Relaxed structures: Ti2Zr2Se7Te

In Ti2Zr2Se7Te, a fraction x of the Zr atoms was replaced by Mo. Every composition used one cell of 12 atoms with 2 of these sites, and the atoms and the lattice relaxed.

Ti2Zr2Se7Te (Pm), relaxed in r2SCAN+rVV10 (VASP):
{"group": "Pm", "cell": {"a": 6.416, "b": 3.701, "c": 12.48, "beta": 90.09}, "sites": [["Se", "1a", 0.3212, 0, 0.8701], ["Se", "1a", 0.3232, 0, 0.3826], ["Se", "1a", 0.6788, 0, 0.12], ["Se", "1a", 0.6813, 0, 0.6312], ["Se", "1b", 0.1509, 0.5, 0.6286], ["Se", "1b", 0.1584, 0.5, 0.1174], ["Se", "1b", 0.8472, 0.5, 0.8755], ["Te", "1b", 0.8409, 0.5, 0.3634], ["Ti", "1a", 0, 0, 0.9969], ["Ti", "1a", 0.0044, 0, 0.5093], ["Zr", "1b", 0.4935, 0.5, 0.5105], ["Zr", "1b", 0.5001, 0.5, 0.9946]]}

Ti2ZrMoSe7Te (Pm), unstable to distortion according to a learned potential, relaxed in rev-vdW-DF2 (VASP):
{"group": "Pm", "cell": {"a": 6.157, "b": 3.536, "c": 12.452, "beta": 90.02}, "sites": [["Mo", "1b", 0.5063, 0.5, 0.9935], ["Se", "1a", 0.3208, 0, 0.3747], ["Se", "1a", 0.3331, 0, 0.8685], ["Se", "1a", 0.6664, 0, 0.1218], ["Se", "1a", 0.6785, 0, 0.639], ["Se", "1b", 0.1511, 0.5, 0.6365], ["Se", "1b", 0.1693, 0.5, 0.1212], ["Se", "1b", 0.8379, 0.5, 0.8703], ["Te", "1b", 0.8387, 0.5, 0.3568], ["Ti", "1a", 0.0021, 0, 0.5104], ["Ti", "1a", 0.0037, 0, 0.9975], ["Zr", "1b", 0.4921, 0.5, 0.5098]]}

Ti2Mo2Se7Te (Pm), unstable to distortion according to a learned potential, relaxed in rev-vdW-DF2 (VASP):
{"group": "Pm", "cell": {"a": 5.931, "b": 3.432, "c": 12.59, "beta": 90.12}, "sites": [["Mo", "1b", 0.4942, 0.5, 0.5093], ["Mo", "1b", 0.4998, 0.5, 0.9927], ["Se", "1a", 0.3311, 0, 0.8645], ["Se", "1a", 0.3312, 0, 0.3785], ["Se", "1a", 0.6658, 0, 0.1225], ["Se", "1a", 0.6685, 0, 0.6358], ["Se", "1b", 0.1643, 0.5, 0.639], ["Se", "1b", 0.1666, 0.5, 0.1227], ["Se", "1b", 0.8357, 0.5, 0.8662], ["Te", "1b", 0.8328, 0.5, 0.3611], ["Ti", "1a", 0.0114, 0, 0.5125], ["Ti", "1a", 0.9985, 0, 0.9951]]}
